Relaxed structures: AgGaSe2

In AgGaSe2, one Ga atom in 10 was replaced by Na or Rh. All runs used one cell of 40 atoms, in which the atoms and the lattice relaxed.

Na substituting for Ga in AgGaSe2 (I-42d), 1 in 10, relaxed in r2SCAN:
{"group": "I-4", "cell": {"a": 13.374, "c": 11.266}, "sites": [["Ag", "2a", 0, 0, 0], ["Ag", "2c", 0, 0.5, 0.25], ["Ag", "8g", 0.0933, 0.2034, 0.7384], ["Ag", "8g", 0.1018, 0.7025, 0.4887], ["Ga", "2b", 0, 0, 0.5], ["Ga", "8g", 0.105, 0.1968, 0.2475], ["Ga", "8g", 0.1076, 0.7026, 0.0104], ["Na", "2d", 0, 0.5, 0.75], ["Se", "8g", 0.0345, 0.8592, 0.3707], ["Se", "8g", 0.0417, 0.3341, 0.1293], ["Se", "8g", 0.0597, 0.3518, 0.6], ["Se", "8g", 0.0605, 0.8413, 0.8788], ["Se", "8g", 0.2479, 0.2499, 0.3661]]}

Na substituting for Ga in AgGaSe2 (I-42d), 1 in 10, relaxed in PBEsol:
{"group": "I-4", "cell": {"a": 13.178, "c": 11.326}, "sites": [["Ag", "2a", 0, 0, 0], ["Ag", "2c", 0, 0.5, 0.25], ["Ag", "8g", 0.0937, 0.2034, 0.7401], ["Ag", "8g", 0.1025, 0.703, 0.4887], ["Ga", "2b", 0, 0, 0.5], ["Ga", "8g", 0.1048, 0.1972, 0.2478], ["Ga", "8g", 0.1075, 0.7024, 0.0094], ["Na", "2d", 0, 0.5, 0.75], ["Se", "8g", 0.0375, 0.858, 0.3703], ["Se", "8g", 0.0432, 0.3372, 0.1287], ["Se", "8g", 0.0579, 0.3494, 0.601], ["Se", "8g", 0.058, 0.8427, 0.8784], ["Se", "8g", 0.2487, 0.7499, 0.6328]]}

Na substituting for Ga in AgGaSe2 (I-42d), 1 in 10, relaxed in r2SCAN+rVV10:
{"group": "I-4", "cell": {"a": 13.304, "c": 11.193}, "sites": [["Ag", "2a", 0, 0, 0], ["Ag", "2c", 0, 0.5, 0.25], ["Ag", "8g", 0.0926, 0.2038, 0.738], ["Ag", "8g", 0.1026, 0.7028, 0.4877], ["Ga", "2b", 0, 0, 0.5], ["Ga", "8g", 0.1053, 0.1967, 0.2477], ["Ga", "8g", 0.1076, 0.7026, 0.0106], ["Na", "2d", 0, 0.5, 0.75], ["Se", "8g", 0.0349, 0.8592, 0.3703], ["Se", "8g", 0.0419, 0.3344, 0.1297], ["Se", "8g", 0.0587, 0.3523, 0.5995], ["Se", "8g", 0.06, 0.8414, 0.879], ["Se", "8g", 0.2487, 0.2497, 0.3659]]}

Rh substituting for Ga in AgGaSe2 (I-42d), 1 in 10, relaxed in r2SCAN:
{"group": "I-4", "cell": {"a": 13.382, "c": 11.074}, "sites": [["Ag", "2a", 0, 0, 0], ["Ag", "2c", 0, 0.5, 0.25], ["Ag", "8g", 0.0963, 0.7007, 0.5014], ["Ag", "8g", 0.0976, 0.2023, 0.7434], ["Ga", "2b", 0, 0, 0.5], ["Ga", "8g", 0.1016, 0.1994, 0.2483], ["Ga", "8g", 0.1019, 0.6998, 0.003], ["Rh", "2d", 0, 0.5, 0.75], ["Se", "8g", 0.0365, 0.8562, 0.3746], ["Se", "8g", 0.0444, 0.3369, 0.1248], ["Se", "8g", 0.0567, 0.3655, 0.6244], ["Se", "8g", 0.0616, 0.8425, 0.8757], ["Se", "8g", 0.2404, 0.2545, 0.3722]]}

Rh substituting for Ga in AgGaSe2 (I-42d), 1 in 10, relaxed in PBEsol:
{"group": "I-4", "cell": {"a": 13.155, "c": 11.202}, "sites": [["Ag", "2a", 0, 0, 0], ["Ag", "2c", 0, 0.5, 0.25], ["Ag", "8g", 0.0969, 0.7017, 0.5009], ["Ag", "8g", 0.0974, 0.2028, 0.744], ["Ga", "2b", 0, 0, 0.5], ["Ga", "8g", 0.1014, 0.1994, 0.2479], ["Ga", "8g", 0.1016, 0.6991, 0.0031], ["Rh", "2d", 0, 0.5, 0.75], ["Se", "8g", 0.04, 0.855, 0.3742], ["Se", "8g", 0.0463, 0.3403, 0.1246], ["Se", "8g", 0.0537, 0.3644, 0.6254], ["Se", "8g", 0.0587, 0.8435, 0.8758], ["Se", "8g", 0.2428, 0.2531, 0.3722]]}

Rh substituting for Ga in AgGaSe2 (I-42d), 1 in 10, relaxed in r2SCAN+rVV10:
{"group": "I-4", "cell": {"a": 13.323, "c": 10.991}, "sites": [["Ag", "2a", 0, 0, 0], ["Ag", "2c", 0, 0.5, 0.25], ["Ag", "8g", 0.0965, 0.7009, 0.5016], ["Ag", "8g", 0.0972, 0.2019, 0.7428], ["Ga", "2b", 0, 0, 0.5], ["Ga", "8g", 0.1019, 0.1994, 0.2481], ["Ga", "8g", 0.102, 0.6998, 0.0032], ["Rh", "2d", 0, 0.5, 0.75], ["Se", "8g", 0.0366, 0.8558, 0.3747], ["Se", "8g", 0.0447, 0.3374, 0.1247], ["Se", "8g", 0.0566, 0.3651, 0.6244], ["Se", "8g", 0.0612, 0.8426, 0.8758], ["Se", "8g", 0.2412, 0.2544, 0.3719]]}
